Relaxed structures: Ga2Al2PAs3

The amount of Te in Ga2Al2PAs3 was varied, by putting it in place of one As atom (next to 3 Al and 1 Ga) in cells of 32 and 16 atoms. In each cell the atoms and the lattice relaxed.

Te substituting for As (next to 3 Al and 1 Ga) in Ga2Al2PAs3 (P3m1), 8.33% Te, relaxed in PBE (VASP):
{"group": "P3m1", "cell": {"a": 8.087, "c": 13.256}, "sites": [["Al", "1a", 0, 0, 0.7554], ["Al", "1b", "1/3", "2/3", 0.9901], ["Al", "3d", 0.0011, 0.5005, 0.7548], ["Al", "3d", 0.3598, 0.1799, 0.9869], ["As", "1a", 0, 0, 0.5672], ["As", "1b", "1/3", "2/3", 0.3128], ["As", "3d", 0.0013, 0.5007, 0.5675], ["As", "3d", 0.0035, 0.5017, 0.0589], ["As", "3d", 0.3392, 0.1696, 0.315], ["Ga", "1a", 0, 0, 0.2695], ["Ga", "1b", "1/3", "2/3", 0.5028], ["Ga", "3d", 0.0013, 0.5007, 0.2495], ["Ga", "3d", 0.3347, 0.1674, 0.5051], ["P", "1b", "1/3", "2/3", 0.8103], ["P", "3d", 0.335, 0.1675, 0.8089], ["Te", "1a", 0, 0, 0.0598]]}

Te substituting for As (next to 3 Al and 1 Ga) in Ga2Al2PAs3 (P3m1), 16.7% Te, spin-polarized, relaxed in PBE (VASP):
16
Lattice="2.0154 -3.4909 0 -4.0309 0 0 0 0 -27.6425" pbc="T T T"
Al -2.015 -1.164 -26.916
P -2.015 -1.164 -24.578
Al 0 -2.327 -23.846
As 0 -2.327 -21.372
Ga -2.015 -1.164 -20.511
As -2.015 -1.164 -18.022
Ga 0 -2.327 -17.173
As 0 -2.327 -14.681
Al -2.015 -1.164 -13.837
P -2.015 -1.164 -11.443
Al 0 -2.327 -10.71
As 0 -2.327 -8.218
Ga -2.015 -1.164 -7.368
As -2.015 -1.164 -4.84
Ga 0 -2.327 -4.013
Te 0 -2.327 -0.58
